Crystal record: B2AsPO8 (I-4)

This crystal was built from AlAsO4 (I-4) by replacing 50% of the As by P in an ordered pattern, then replacing Al by B.

How was it computed?
Structure relaxed by PBEsol in the program GPAW. Relaxed separately: the machine-learned potential MACE-MPA-0.

Computing times, on virtual CPUs of a shared server
Method | k-points | One run
PBEsol (GPAW) | 3×3×3 | 5.5 min on 4 CPUs
MACE-MPA-0 | n/a | 1.7 s on 1 CPU
One run is the wall time to compute the 24-atom cell from scratch, at fixed geometry with those k-points, plus any analysis of its bands, orbitals and charges, which differs between methods.

The formation energy's elemental references include orthorhombic P.

Where are the atoms?
data_B2AsPO8
_symmetry_space_group_name_H-M 'I-4'
_symmetry_Int_Tables_number 82
_cell_length_a 6.286
_cell_length_b 6.286
_cell_length_c 13.482
_cell_angle_alpha 90
_cell_angle_beta 90
_cell_angle_gamma 90
loop_
_atom_site_label
_atom_site_fract_x
_atom_site_fract_y
_atom_site_fract_z
O1 0.3066 0.4327 0.064
O2 0.4469 0.2009 0.188
O3 0.2272 0.0504 0.0657
O4 0.0642 0.2805 0.1811
B1 0.2616 0.2434 0.1247
P1 0 0 0.5
P2 0.5 0 0.25
As1 0 0 0
As2 0 0.5 0.25

B has 4 O at 1.47 Å; As has 4 O at 1.71 Å; P has 4 O at 1.55 Å.

What does the calculation predict?
Property | PBEsol | MACE-MPA-0
Band gap (eV) | 4.90 | n/a
Formation energy (eV/atom) | −2.028 | n/a
Volume per atom (Å³) | 11.10 | 11.72
Bulk modulus (GPa) | n/a | 49

In PBEsol the gap is nearly direct; the valence edge is mainly O p; the conduction edge is mainly O p, As s and O s.

What is known of its stability?
At 0 K, MACE-MPA-0 finds no imaginary vibration at the zone centre.